Cs4KClI4 (Immm)

This crystal was modelled from Rb5ClI4 (Immm) by replacing Rb by Cs, then replacing 20% of the Cs by K in an ordered pattern.

Our DFT code relaxed the cell in HSE06, with our DFT code's soft PAW datasets, plane waves to 420 eV, Gaussian smearing of 0.02 eV, and energies, forces and stresses corrected to twice the k-points along each axis by r2SCAN's change. A copy was also relaxed with r2SCAN (our DFT code).

Computing times, on virtual CPUs of a shared Intel Xeon server
Method | k-points | One run
HSE06 (our DFT code) | 3×3×3 | 1.8 min on 2 CPUs
r2SCAN (our DFT code) | 5×5×5 | 2.4 min on 2 CPUs
SCAN+rVV10 (VASP) | 5×5×5 | not given
revTPSS (VASP) | 5×5×5 | not given
One run is the wall time to compute the 10-atom cell from scratch, at fixed geometry with those k-points, plus any analysis of its bands, orbitals and charges, which differs between methods. Semilocal runs correct the energies, forces and stresses of HSE06 (our DFT code) for a coarse k-mesh, and a single run's time leaves them out.

A machine-learned potential finds that this structure, once disturbed, distorts and gains at least 5 meV per atom. Spin-orbit coupling is left out of the properties listed below, though the crystal holds I. The formation energy's elemental references include the I2 molecule. The HSE06 k-mesh is coarse, which can put its gap about 0.05 eV off.

Property | Method and value
Band gap (eV) | HSE06 gives 4.85, r2SCAN gives 4.46
Formation energy (eV/atom) | HSE06 gives −1.800, r2SCAN gives −1.935
Volume per atom (Å³) | HSE06 gives 54.12, r2SCAN gives 53.43

In HSE06 the gap is direct.

At 0 K, HSE06 finds it unstable, with imaginary vibration at the zone centre (down to 68i cm⁻¹).

The crystal is orthorhombic (Immm). Its primitive cell in JSON:
{"lattice_angstrom": [[-5.2269, 0.0, 0.0], [0.0, 7.7123, 0.0], [2.6135, -3.8561, -13.4246]], "species": ["Cl", "K", "Cs", "Cs", "Cs", "Cs", "I", "I", "I", "I"], "fractional": [[0.0, 0.5, 0.0], [0.0, 0.0, 0.0], [0.8021, 0.8021, 0.6042], [0.1979, 0.1979, 0.3958], [0.5868, 0.5868, 0.1737], [0.4132, 0.4132, 0.8263], [0.4107, 0.9107, 0.8214], [0.5893, 0.0893, 0.1786], [0.1961, 0.6961, 0.3922], [0.8039, 0.3039, 0.6078]]}